Relaxed structures: V2Al3

In V2Al3, one Al atom in 18 (next to 6 Al and 6 V) was replaced by Ge, Cd or In. All runs used one cell of 30 atoms, in which the atoms and the lattice relaxed.

V2Al3 (P4/m), relaxed in PBEsol:
{"group": "P4/m", "cell": {"a": 6.017, "c": 3.904}, "sites": [["Al", "1a", 0, 0, 0], ["Al", "1d", 0.5, 0.5, 0.5], ["Al", "4k", 0.1022, 0.6883, 0.5], ["V", "4j", 0.1996, 0.3832, 0]]}

V2Al3 (P4/m), relaxed in HSE06:
{"group": "P4/m", "cell": {"a": 6.024, "c": 3.896}, "sites": [["Al", "1a", 0, 0, 0], ["Al", "1d", 0.5, 0.5, 0.5], ["Al", "4k", 0.1018, 0.6875, 0.5], ["V", "4j", 0.1983, 0.3832, 0]]}

V2Al3 (P4/m), relaxed in HSEsol:
{"group": "P4/m", "cell": {"a": 5.986, "c": 3.871}, "sites": [["Al", "1a", 0, 0, 0], ["Al", "1d", 0.5, 0.5, 0.5], ["Al", "4k", 0.1019, 0.6875, 0.5], ["V", "4j", 0.1987, 0.3834, 0]]}

Ge substituting for Al (next to 6 Al and 6 V) in V2Al3 (P4/m), 1 in 18, relaxed in r2SCAN:
30
Lattice="6.0329 -0.0064 0 -0.0064 6.0497 0 0 0 11.6935" pbc="T T T"
V 3.721 1.199 0.009
V 1.195 2.308 0.008
V 4.852 3.738 0.023
V 2.285 4.841 0.023
Al 1.878 0.63 1.949
Al 5.419 1.849 1.949
Al 3.04 3.012 1.949
Ge 0.622 4.12 1.949
Al 4.133 5.439 1.949
Al 6.027 0.011 3.922
V 3.721 1.199 3.889
V 1.195 2.308 3.89
V 4.852 3.738 3.875
V 2.285 4.841 3.875
Al 1.881 0.614 5.845
Al 5.415 1.884 5.844
Al 3.011 3.024 5.828
Al 0.61 4.168 5.846
Al 4.144 5.426 5.84
Al 6.032 -0.005 7.796
V 3.719 1.206 7.796
V 1.201 2.325 7.796
V 4.822 3.724 7.796
V 2.308 4.84 7.796
Al 1.881 0.614 9.746
Al 5.415 1.884 9.748
Al 0.61 4.168 9.745
Al 3.011 3.024 9.763
Al 4.144 5.426 9.751
Al 6.027 0.011 11.67

Ge substituting for Al (next to 6 Al and 6 V) in V2Al3 (P4/m), 1 in 18, relaxed in PBEsol:
30
Lattice="6.0088 -0.0057 0 -0.0057 6.0255 0 0 0 11.6835" pbc="T T T"
V 3.704 1.195 0.008
V 1.191 2.301 0.01
V 4.834 3.723 0.025
V 2.276 4.82 0.024
Al 1.871 0.63 1.947
Al 5.394 1.844 1.947
Al 3.028 3.001 1.947
Ge 0.624 4.104 1.947
Al 4.116 5.415 1.947
Al 6.003 0.011 3.916
V 3.704 1.195 3.887
V 1.191 2.301 3.885
V 4.834 3.723 3.87
V 2.276 4.82 3.871
Al 1.876 0.616 5.84
Al 5.39 1.879 5.839
Al 3 3.013 5.82
Al 0.612 4.149 5.841
Al 4.125 5.401 5.835
Al 6.008 -0.004 7.789
V 3.703 1.205 7.789
V 1.201 2.318 7.789
V 4.8 3.708 7.789
V 2.3 4.816 7.789
Al 1.876 0.616 9.738
Al 5.39 1.879 9.739
Al 0.612 4.149 9.737
Al 4.125 5.401 9.743
Al 3 3.013 9.758
Al 6.003 0.011 11.662

Ge substituting for Al (next to 6 Al and 6 V) in V2Al3 (P4/m), 1 in 18, relaxed in HSE06:
30
Lattice="6.015 -0.0093 0 -0.0093 6.0382 0 0 0 11.6489" pbc="T T T"
V 3.709 1.186 0.018
V 1.182 2.302 0.009
V 4.842 3.728 0.021
V 2.281 4.84 0.025
Al 1.879 0.63 1.941
Al 5.405 1.852 1.941
Al 3.03 3.007 1.941
Ge 0.616 4.105 1.941
Al 4.113 5.422 1.941
Al 6.01 0.008 3.903
V 3.709 1.186 3.865
V 1.182 2.302 3.874
V 4.842 3.728 3.862
V 2.281 4.84 3.858
Al 1.883 0.611 5.822
Al 5.394 1.885 5.82
Al 2.998 3.016 5.806
Al 0.608 4.153 5.824
Al 4.123 5.415 5.818
Al 6.013 -0.007 7.766
V 3.705 1.194 7.766
V 1.189 2.322 7.766
V 4.814 3.713 7.766
V 2.299 4.839 7.766
Al 1.883 0.611 9.71
Al 5.394 1.885 9.712
Al 2.998 3.016 9.726
Al 0.608 4.153 9.708
Al 4.123 5.415 9.714
Al 6.01 0.008 11.629

Ge substituting for Al (next to 6 Al and 6 V) in V2Al3 (P4/m), 1 in 18, relaxed in HSEsol:
30
Lattice="5.9859 -0.0037 0 -0.0037 5.9964 0 0 0 11.5666" pbc="T T T"
V 3.691 1.183 0.019
V 1.18 2.288 0.011
V 4.821 3.708 0.022
V 2.273 4.806 0.027
Al 1.871 0.627 1.928
Al 5.379 1.846 1.928
Al 3.016 2.989 1.928
Ge 0.618 4.077 1.928
Al 4.099 5.388 1.928
V 3.691 1.183 3.837
V 1.18 2.288 3.845
V 4.821 3.708 3.833
V 2.273 4.806 3.829
Al 5.981 0.013 3.873
Al 1.874 0.61 5.78
Al 5.369 1.877 5.778
Al 2.987 2.998 5.763
Al 0.61 4.124 5.783
Al 4.108 5.38 5.776
Al 5.984 -0.002 7.711
V 3.687 1.191 7.711
V 1.19 2.305 7.711
V 4.789 3.693 7.711
V 2.294 4.806 7.711
Al 1.874 0.61 9.642
Al 5.369 1.877 9.644
Al 0.61 4.124 9.639
Al 4.108 5.38 9.647
Al 2.987 2.998 9.659
Al 5.981 0.013 11.549

Cd substituting for Al (next to 6 Al and 6 V) in V2Al3 (P4/m), 1 in 18, relaxed in r2SCAN:
30
Lattice="6.0452 -0.0007 0 -0.0006 6.0401 0 0 0 11.8518" pbc="T T T"
Al 1.884 0.64 1.975
Al 5.435 1.861 1.975
Al 3.043 3.019 1.975
Cd 0.605 4.196 1.975
Al 4.139 5.426 1.975
V 3.725 1.211 3.965
V 1.241 2.288 4.007
V 4.759 3.714 4.013
V 2.366 4.851 4.021
Al 6.044 6.036 3.979
Al 5.426 1.877 5.937
Al 0.611 4.155 5.93
Al 1.885 0.612 5.951
Al 3.019 3.017 5.966
Al 4.169 5.435 5.954
V 3.738 1.202 7.901
V 1.204 2.312 7.901
V 4.848 3.719 7.901
V 2.307 4.849 7.901
Al -0.001 6.037 7.901
Al 3.019 3.017 9.836
Al 4.169 5.435 9.848
Al 1.885 0.612 9.852
Al 5.426 1.877 9.866
Al 0.611 4.155 9.872
V 3.725 1.211 11.837
V 1.241 2.288 11.796
V 4.759 3.714 11.789
V 2.366 4.851 11.781
Al 6.044 6.036 11.823

Cd substituting for Al (next to 6 Al and 6 V) in V2Al3 (P4/m), 1 in 18, relaxed in PBEsol:
30
Lattice="6.0166 -0.0045 0 -0.0044 6.0173 0 0 0 11.8368" pbc="T T T"
Al 1.875 0.636 1.973
Al 5.404 1.856 1.973
Al 3.022 3.007 1.973
Cd 0.601 4.176 1.973
Al 4.118 5.402 1.973
V 3.705 1.203 3.958
V 1.245 2.28 3.997
V 4.72 3.695 4.002
V 2.355 4.835 4.012
Al -0.005 6.012 3.969
Al 1.878 0.611 5.943
Al 5.396 1.867 5.924
Al 0.608 4.138 5.919
Al 4.144 5.407 5.947
Al 3.003 3.004 5.961
V 3.722 1.196 7.891
V 1.197 2.308 7.891
V 4.824 3.699 7.891
V 2.292 4.828 7.891
Al -0.004 6.015 7.891
Al 1.878 0.611 9.839
Al 3.003 3.004 9.822
Al 4.144 5.407 9.836
Al 5.396 1.867 9.858
Al 0.608 4.138 9.864
V 3.705 1.203 11.825
V 1.245 2.28 11.786
V 4.72 3.695 11.781
V 2.355 4.835 11.771
Al -0.005 6.012 11.814

Cd substituting for Al (next to 6 Al and 6 V) in V2Al3 (P4/m), 1 in 18, relaxed in HSE06:
30
Lattice="6.0355 -0.0016 0 -0.0016 6.0393 0 0 0 11.7802" pbc="T T T"
Al 1.887 0.641 1.963
Al 5.429 1.871 1.963
Al 3.037 3.017 1.963
Cd 0.607 4.193 1.963
Al 4.124 5.42 1.963
V 3.718 1.211 3.949
V 1.235 2.283 3.997
V 4.753 3.716 4.008
V 2.362 4.848 4.013
Al 6.033 6.036 3.952
Al 1.888 0.613 5.917
Al 5.415 1.885 5.903
Al 3.013 3.017 5.939
Al 0.612 4.142 5.899
Al 4.153 5.433 5.921
V 3.734 1.188 7.853
V 1.193 2.305 7.853
V 4.853 3.718 7.853
V 2.3 4.866 7.853
Al 6.032 6.033 7.853
Al 1.888 0.613 9.79
Al 5.415 1.885 9.804
Al 3.013 3.017 9.768
Al 0.612 4.142 9.808
Al 4.153 5.433 9.786
V 1.235 2.283 11.71
V 4.753 3.716 11.699
V 2.362 4.848 11.694
V 3.718 1.211 11.758
Al 6.033 6.036 11.755

Cd substituting for Al (next to 6 Al and 6 V) in V2Al3 (P4/m), 1 in 18, relaxed in HSEsol:
30
Lattice="5.9971 -0.0011 0 -0.0011 5.9988 0 0 0 11.7024" pbc="T T T"
Al 1.874 0.634 1.95
Al 5.395 1.864 1.95
Al 3.013 2.998 1.95
Cd 0.603 4.165 1.95
Al 4.102 5.383 1.95
V 3.694 1.205 3.918
Al -0.001 5.996 3.923
V 1.227 2.27 3.968
V 4.723 3.69 3.978
V 2.348 4.814 3.983
Al 1.877 0.609 5.876
Al 5.379 1.872 5.863
Al 2.994 2.997 5.899
Al 0.609 4.115 5.86
Al 4.128 5.396 5.88
V 3.708 1.181 7.802
V 1.19 2.289 7.802
V 4.818 3.694 7.802
V 2.288 4.833 7.802
Al 5.994 5.994 7.802
Al 1.877 0.609 9.727
Al 5.379 1.872 9.74
Al 2.994 2.997 9.704
Al 0.609 4.115 9.743
Al 4.128 5.396 9.723
V 1.227 2.27 11.635
V 4.723 3.69 11.625
V 2.348 4.814 11.62
V 3.694 1.205 11.685
Al -0.001 5.996 11.68

In substituting for Al (next to 6 Al and 6 V) in V2Al3 (P4/m), 1 in 18, relaxed in r2SCAN:
30
Lattice="6.0599 -0.0018 0 -0.0018 6.0583 0 0 0 11.827" pbc="T T T"
Al 1.893 0.66 1.971
Al 5.439 1.818 1.971
Al 3.088 3.013 1.971
In 0.613 4.185 1.971
Al 4.127 5.448 1.971
Al 6.052 0.011 4.001
V 3.733 1.206 3.968
V 1.236 2.289 3.995
V 4.789 3.733 3.998
V 2.359 4.874 4.007
Al 1.891 0.616 5.943
Al 5.437 1.888 5.929
Al 3.025 3.028 5.945
Al 0.614 4.166 5.922
Al 4.174 5.447 5.945
V 3.746 1.209 7.885
V 1.204 2.324 7.885
V 4.859 3.729 7.885
V 2.313 4.859 7.885
Al -0.002 6.057 7.885
Al 1.891 0.616 9.826
Al 5.437 1.888 9.84
Al 3.025 3.028 9.824
Al 0.614 4.166 9.847
Al 4.174 5.447 9.824
Al 6.052 0.011 11.768
V 3.733 1.206 11.802
V 1.236 2.289 11.775
V 4.789 3.733 11.771
V 2.359 4.874 11.763

In substituting for Al (next to 6 Al and 6 V) in V2Al3 (P4/m), 1 in 18, relaxed in PBEsol:
30
Lattice="6.0328 -0.0051 0 -0.0051 6.0368 0 0 0 11.811" pbc="T T T"
Al 1.885 0.658 1.969
Al 5.409 1.812 1.969
Al 3.069 3.001 1.969
In 0.61 4.166 1.969
Al 4.105 5.424 1.969
Al 6.026 0.006 3.991
V 3.714 1.198 3.96
V 1.24 2.28 3.984
V 4.754 3.716 3.986
V 2.349 4.859 3.997
Al 1.885 0.617 5.936
Al 5.409 1.881 5.916
Al 3.01 3.016 5.937
Al 0.612 4.149 5.909
Al 4.15 5.421 5.938
V 3.731 1.205 7.874
V 1.197 2.32 7.874
V 4.836 3.709 7.874
V 2.297 4.836 7.874
Al -0.005 6.036 7.874
Al 1.885 0.617 9.812
Al 5.409 1.881 9.832
Al 3.01 3.016 9.811
Al 0.612 4.149 9.839
Al 4.15 5.421 9.81
Al 6.026 0.006 11.757
V 3.714 1.198 11.788
V 1.24 2.28 11.764
V 4.754 3.716 11.762
V 2.349 4.859 11.751

In substituting for Al (next to 6 Al and 6 V) in V2Al3 (P4/m), 1 in 18, relaxed in HSE06:
30
Lattice="6.0482 -0.0011 0 -0.0011 6.0504 0 0 0 11.7678" pbc="T T T"
Al 1.894 0.659 1.961
Al 5.431 1.825 1.961
Al 3.083 3.009 1.961
In 0.615 4.176 1.961
Al 4.114 5.44 1.961
Al 6.041 0.012 3.978
V 3.724 1.203 3.955
V 1.23 2.282 3.986
V 4.783 3.732 3.993
V 2.359 4.869 4
Al 1.894 0.618 5.915
Al 5.424 1.896 5.901
Al 3.018 3.024 5.925
Al 0.616 4.15 5.897
Al 4.159 5.439 5.918
V 3.737 1.191 7.845
V 1.19 2.315 7.845
V 4.864 3.726 7.845
V 2.309 4.873 7.845
Al 6.045 6.047 7.845
Al 1.894 0.618 9.775
Al 5.424 1.896 9.789
Al 3.018 3.024 9.765
Al 0.616 4.15 9.794
Al 4.159 5.439 9.772
Al 6.041 0.012 11.712
V 3.724 1.203 11.735
V 1.23 2.282 11.704
V 4.783 3.732 11.698
V 2.359 4.869 11.69

In substituting for Al (next to 6 Al and 6 V) in V2Al3 (P4/m), 1 in 18, relaxed in HSEsol:
30
Lattice="6.0113 -0.0021 0 -0.0021 6.0146 0 0 0 11.6769" pbc="T T T"
Al 1.883 0.652 1.946
Al 5.397 1.818 1.946
Al 3.059 2.991 1.946
In 0.611 4.15 1.946
Al 4.091 5.405 1.946
Al 6.004 0.011 3.945
V 3.7 1.194 3.922
V 1.227 2.268 3.953
V 4.749 3.71 3.959
V 2.344 4.84 3.968
Al 0.612 4.125 5.849
Al 1.883 0.614 5.871
Al 5.391 1.883 5.853
Al 3 3.006 5.878
Al 4.133 5.406 5.873
V 3.718 1.19 7.785
V 1.182 2.304 7.785
V 4.835 3.7 7.785
V 2.291 4.837 7.785
Al 6.008 6.011 7.785
Al 1.883 0.614 9.699
Al 5.391 1.883 9.717
Al 3 3.006 9.691
Al 0.612 4.125 9.721
Al 4.133 5.406 9.696
Al 6.004 0.011 11.624
V 3.7 1.194 11.647
V 1.227 2.268 11.616
V 4.749 3.71 11.61
V 2.344 4.84 11.602
